Relaxed structures: BaCoO2

Films of BaCoO2 with (10-10) faces were cut to different thicknesses. Each has the bulk's composition, and bare surfaces. The in-plane lattice was held at the bulk's, and all atoms relaxed.

BaCoO2 (P3121), spin-polarized, relaxed in HSE06:
{"group": "P3_121", "cell": {"a": 5.889, "c": 6.728}, "sites": [["Ba", "3a", 0, 0.3462, "2/3"], ["Co", "3b", 0, 0.4158, "1/6"], ["O", "6c", 0.1232, 0.6992, 0.9575]]}

BaCoO2 (P3121), spin-polarized, relaxed in PBEsol:
{"group": "P3_121", "cell": {"a": 5.695, "c": 6.717}, "sites": [["Ba", "3a", 0, 0.3475, "2/3"], ["Co", "3b", 0, 0.3959, "1/6"], ["O", "6c", 0.1377, 0.6988, 0.9715]]}

The (10-10) surface of BaCoO2 (P3121), 6.6 Å film, spin-polarized, relaxed in HSE06:
16
Lattice="5.8898 0 0 0 6.7277 0 0 0 19.288" pbc="T T F"
O 5.216 4.106 6.62
Ba 1.016 2.402 6.935
Co 0.056 5.562 7.323
O 5.492 0.54 7.851
O 1.258 4.765 8.684
Ba 3.898 4.347 8.984
O 2.449 2.006 9.064
Co 4.164 1.137 9.199
Co 1.219 3.348 10.089
O 5.393 2.479 10.224
Ba 0.953 0.139 10.304
O 4.203 6.447 10.604
O 2.547 3.945 11.437
Co 3.001 5.651 11.965
Ba 3.961 2.083 12.353
O 2.271 0.379 12.668

The (10-10) surface of BaCoO2 (P3121), 6.6 Å film, spin-polarized, relaxed in PBEsol:
16
Lattice="5.6947 0 0 0 6.7173 0 0 0 19.288" pbc="T T F"
O 5.059 4.138 6.582
Ba 0.906 2.336 7.093
Co 0.193 5.494 7.347
O 5.242 0.352 7.968
O 1.251 4.666 8.645
Ba 3.765 4.44 8.958
Co 3.985 1.176 9.128
O 2.367 2.014 9.221
O 5.215 2.464 10.067
Co 1.138 3.302 10.16
Ba 0.918 0.038 10.33
O 4.099 6.529 10.643
O 2.395 4.126 11.32
Co 3.04 5.702 11.941
Ba 3.753 2.142 12.195
O 2.211 0.34 12.706

The (10-10) surface of BaCoO2 (P3121), 6.6 Å film, spin-polarized, relaxed in r2SCAN:
16
Lattice="5.8557 0 0 0 6.7445 0 0 0 19.288" pbc="T T F"
O 5.178 4.168 6.587
Ba 1.047 2.455 6.935
Co 0.012 5.619 7.298
O 5.485 0.564 7.873
O 1.203 4.735 8.677
Ba 3.897 4.353 9.007
O 2.466 2.021 9.062
Co 4.124 1.116 9.185
Co 1.196 3.381 10.103
O 5.393 2.476 10.226
Ba 0.969 0.144 10.281
O 4.131 6.506 10.611
O 2.557 3.932 11.415
Co 2.94 5.621 11.99
Ba 3.975 2.042 12.353
O 2.25 0.328 12.701

The (10-10) surface of BaCoO2 (P3121), 11.5 Å film, spin-polarized, relaxed in HSE06:
28
Lattice="5.8898 0 0 0 6.7277 0 0 0 24.2187" pbc="T T F"
O 5.196 4.063 6.558
Ba 1.011 2.372 6.919
Co 0.074 5.525 7.221
O 5.507 0.486 7.791
O 1.322 4.747 8.517
Ba 3.868 4.385 8.853
Co 4.207 1.133 9.121
O 2.46 1.993 9.103
O 5.368 2.516 10.037
Co 1.188 3.37 9.99
Ba 1.039 0.028 10.292
O 4.213 6.44 10.533
O 2.138 4.195 11.462
Ba 3.827 2.243 12.109
Co 3.425 5.606 12.109
O 2.138 0.29 12.757
O 4.213 4.773 13.686
Ba 1.039 4.457 13.926
Co 1.188 1.115 14.228
O 5.368 1.969 14.182
O 2.46 2.492 15.116
Co 4.207 3.352 15.098
Ba 3.868 0.1 15.366
O 1.322 6.466 15.702
O 5.507 3.999 16.428
Co 0.074 5.687 16.997
Ba 1.011 2.113 17.3
O 5.196 0.422 17.66

The (10-10) surface of BaCoO2 (P3121), 11.5 Å film, spin-polarized, relaxed in PBEsol:
28
Lattice="5.6947 0 0 0 6.7173 0 0 0 24.2187" pbc="T T F"
O 5.016 4.077 6.608
Ba 0.909 2.311 7.13
Co 0.142 5.461 7.327
O 5.259 0.321 7.978
O 1.273 4.644 8.586
Ba 3.752 4.411 8.953
Co 4.001 1.138 9.161
O 2.382 2.024 9.252
O 5.252 2.421 9.974
Co 1.114 3.356 10.169
Ba 1.003 6.7 10.376
O 4.003 6.529 10.595
O 2.125 4.27 11.422
Ba 3.724 2.239 12.109
Co 3.518 5.598 12.109
O 2.125 0.208 12.796
O 4.003 4.667 13.623
Ba 1.003 4.496 13.843
Co 1.114 1.122 14.05
O 5.252 2.057 14.245
O 2.382 2.455 14.967
Co 4.001 3.34 15.058
Ba 3.752 0.067 15.265
O 1.273 6.551 15.633
O 5.259 4.158 16.241
Co 0.142 5.734 16.891
Ba 0.909 2.167 17.088
O 5.016 0.401 17.611

The (10-10) surface of BaCoO2 (P3121), 16.4 Å film, spin-polarized, relaxed in HSE06:
40
Lattice="5.8898 0 0 0 6.7277 0 0 0 29.1493" pbc="T T F"
O 5.186 4.077 6.479
Ba 1.016 2.393 6.815
Co 0.063 5.539 7.142
O 5.516 0.507 7.704
O 1.315 4.744 8.433
Ba 3.872 4.377 8.79
Co 4.212 1.145 9.041
O 2.46 1.995 8.992
Co 1.189 3.361 9.901
O 5.368 2.515 9.99
Ba 1.047 0.038 10.181
O 4.217 6.448 10.442
O 2.175 4.159 11.369
Co 3.434 5.595 12.012
Ba 3.841 2.2 12.082
O 2.102 0.249 12.645
O 4.278 4.788 13.556
Ba 1.011 4.496 13.75
Co 1.219 1.104 14.139
O 5.37 1.956 14.241
O 2.425 2.529 14.909
Co 4.164 3.381 15.01
Ba 3.956 6.717 15.399
O 1.333 6.425 15.593
O 5.047 4.236 16.505
Ba 0.896 2.286 17.067
Co 0.489 5.618 17.138
O 5.12 0.326 17.78
O 1.272 4.765 18.708
Ba 3.992 4.447 18.968
Co 4.134 1.124 19.248
O 2.423 1.97 19.159
Co 1.267 3.34 20.109
O 5.405 2.49 20.158
Ba 0.927 0.108 20.359
O 4.26 6.469 20.717
O 2.571 3.978 21.446
Co 3.007 5.674 22.007
Ba 3.961 2.092 22.334
O 2.241 0.408 22.67

The (10-10) surface of BaCoO2 (P3121), 16.4 Å film, spin-polarized, relaxed in PBEsol:
40
Lattice="5.6947 0 0 0 6.7173 0 0 0 29.1493" pbc="T T F"
O 4.995 4.073 6.609
Ba 0.919 2.324 7.105
Co 0.112 5.464 7.323
O 5.281 0.341 7.975
O 1.262 4.629 8.571
Ba 3.742 4.394 8.963
Co 3.999 1.135 9.167
O 2.375 2.013 9.232
O 5.24 2.416 9.994
Co 1.107 3.337 10.163
Ba 1.004 6.693 10.344
O 4.01 6.524 10.59
O 2.135 4.244 11.409
Co 3.495 5.599 12.099
Ba 3.725 2.207 12.151
O 2.103 0.177 12.769
O 4.025 4.679 13.607
Ba 1.005 4.475 13.787
Co 1.144 1.093 14.07
O 5.256 2.063 14.28
O 2.409 2.416 14.869
Co 3.992 3.385 15.079
Ba 3.852 0.003 15.362
O 1.177 6.516 15.542
O 4.951 4.301 16.38
Ba 0.878 2.271 16.998
Co 0.648 5.596 17.051
O 4.983 0.234 17.74
O 1.163 4.671 18.559
Ba 3.852 4.502 18.806
Co 3.955 1.141 18.986
O 2.393 2.062 19.155
O 5.222 2.465 19.918
Co 1.152 3.343 19.982
Ba 0.894 0.085 20.187
O 4.109 6.566 20.578
O 2.434 4.138 21.174
Co 2.959 5.732 21.826
Ba 3.766 2.154 22.045
O 2.148 0.405 22.54

The (10-10) surface of BaCoO2 (P3121), 16.4 Å film, spin-polarized, relaxed in r2SCAN:
40
Lattice="5.8557 0 0 0 6.7445 0 0 0 29.1493" pbc="T T F"
O 5.158 4.109 6.48
Ba 1.044 2.41 6.835
Co 0.032 5.568 7.152
O 5.506 0.505 7.762
O 1.275 4.727 8.456
Ba 3.86 4.392 8.837
Co 4.175 1.138 9.05
O 2.463 2.01 9.027
Co 1.17 3.379 9.93
O 5.361 2.499 10.014
Ba 1.047 0.041 10.199
O 4.141 6.508 10.463
O 2.207 4.186 11.349
Co 3.437 5.605 12.03
Ba 3.818 2.193 12.102
O 2.095 0.217 12.68
O 4.215 4.783 13.573
Ba 1.001 4.504 13.744
Co 1.192 1.103 14.118
O 5.35 1.989 14.292
O 2.422 2.508 14.857
Co 4.12 3.393 15.031
Ba 3.929 6.737 15.406
O 1.287 6.458 15.577
O 5.023 4.28 16.47
Ba 0.89 2.304 17.047
Co 0.509 5.636 17.12
O 5.135 0.31 17.8
O 1.213 4.733 18.686
Ba 3.975 4.456 18.95
O 2.433 1.997 19.136
Co 4.098 1.117 19.219
O 5.391 2.487 20.122
Co 1.247 3.358 20.1
Ba 0.932 0.104 20.313
O 4.203 6.514 20.693
O 2.578 3.991 21.388
Co 2.96 5.673 21.997
Ba 3.972 2.086 22.314
O 2.23 0.387 22.669
